Relaxed structures: Mn3Ge

One point defect at a time was put into Mn3Ge: Mn vacancy (site 2 of 2); Ge vacancy; Mn-on-Ge antisite. The perfect cell has 32 atoms. Its lattice was held, and the atoms relaxed.

A neutral Mn vacancy (site 2 of 2) in Mn3Ge (I4/mmm), 32-atom cell, spin-polarized, relaxed in PBEsol:
{"group": "I-4m2", "cell": {"a": 7.346, "c": 13.955}, "sites": [["Ge", "8i", 0, 0.2508, 0.1239], ["Ge", "8i", 0, 0.2565, 0.63], ["Mn", "2a", 0, 0, 0], ["Mn", "2b", 0, 0, 0.5], ["Mn", "2c", 0, 0.5, 0.25], ["Mn", "4e", 0, 0, 0.2521], ["Mn", "4f", 0, 0.5, 0.5032], ["Mn", "8g", 0.2489, 0.2489, 0.5], ["Mn", "8h", 0.2466, 0.2534, 0.25], ["Mn", "8i", 0, 0.2503, 0.3768], ["Mn", "8i", 0, 0.2508, 0.8708]]}

A neutral Mn vacancy (site 2 of 2) in Mn3Ge (I4/mmm), 32-atom cell, spin-polarized, relaxed in r2SCAN (doubtful):
{"group": "I-4m2", "cell": {"a": 7.509, "c": 14.571}, "sites": [["Ge", "8i", 0, 0.2497, 0.3771], ["Ge", "8i", 0, 0.2504, 0.874], ["Mn", "2a", 0, 0, 0], ["Mn", "2c", 0, 0.5, 0.25], ["Mn", "2d", 0, 0.5, 0.75], ["Mn", "4e", 0, 0, 0.2528], ["Mn", "4f", 0, 0.5, 0.0012], ["Mn", "8g", 0.2485, 0.2485, 0], ["Mn", "8h", 0.2494, 0.2506, 0.25], ["Mn", "8i", 0, 0.2452, 0.6224], ["Mn", "8i", 0, 0.2479, 0.126]]}

A neutral Ge vacancy in Mn3Ge (I4/mmm), 32-atom cell, spin-polarized, relaxed in PBEsol:
{"group": "I4/mmm", "cell": {"a": 7.346, "c": 13.955}, "sites": [["Ge", "2b", 0, 0, 0.5], ["Ge", "4c", 0, 0.5, 0], ["Ge", "8f", 0.25, 0.25, 0.25], ["Mn", "4d", 0, 0.5, 0.25], ["Mn", "4e", 0, 0, 0.2445], ["Mn", "8h", 0.2408, 0.2408, 0], ["Mn", "16n", 0, 0.247, 0.1228], ["Mn", "16n", 0, 0.249, 0.3752]]}

A neutral Ge vacancy in Mn3Ge (I4/mmm), 32-atom cell, spin-polarized, relaxed in r2SCAN:
{"group": "I4/mmm", "cell": {"a": 7.509, "c": 14.571}, "sites": [["Ge", "2b", 0, 0, 0.5], ["Ge", "4c", 0, 0.5, 0], ["Ge", "8f", 0.25, 0.25, 0.25], ["Mn", "4d", 0, 0.5, 0.25], ["Mn", "4e", 0, 0, 0.2478], ["Mn", "8h", 0.2394, 0.2394, 0], ["Mn", "16n", 0, 0.2488, 0.3758], ["Mn", "16n", 0, 0.2502, 0.1257]]}

A neutral Mn-on-Ge antisite in Mn3Ge (I4/mmm), 32-atom cell, spin-polarized, relaxed in PBEsol:
{"group": "I4/mmm", "cell": {"a": 7.346, "c": 13.955}, "sites": [["Ge", "2b", 0, 0, 0.5], ["Ge", "4c", 0, 0.5, 0], ["Ge", "8f", 0.25, 0.25, 0.25], ["Mn", "2a", 0, 0, 0], ["Mn", "4d", 0, 0.5, 0.25], ["Mn", "4e", 0, 0, 0.2506], ["Mn", "8h", 0.2423, 0.2423, 0], ["Mn", "16n", 0, 0.2444, 0.1239], ["Mn", "16n", 0, 0.2506, 0.3755]]}

A neutral Mn-on-Ge antisite in Mn3Ge (I4/mmm), 32-atom cell, spin-polarized, relaxed in r2SCAN:
{"group": "I4/mmm", "cell": {"a": 7.509, "c": 14.571}, "sites": [["Ge", "2b", 0, 0, 0.5], ["Ge", "4c", 0, 0.5, 0], ["Ge", "8f", 0.25, 0.25, 0.25], ["Mn", "2a", 0, 0, 0], ["Mn", "4d", 0, 0.5, 0.25], ["Mn", "4e", 0, 0, 0.25], ["Mn", "8h", 0.245, 0.245, 0], ["Mn", "16n", 0, 0.2481, 0.1252], ["Mn", "16n", 0, 0.2499, 0.3751]]}
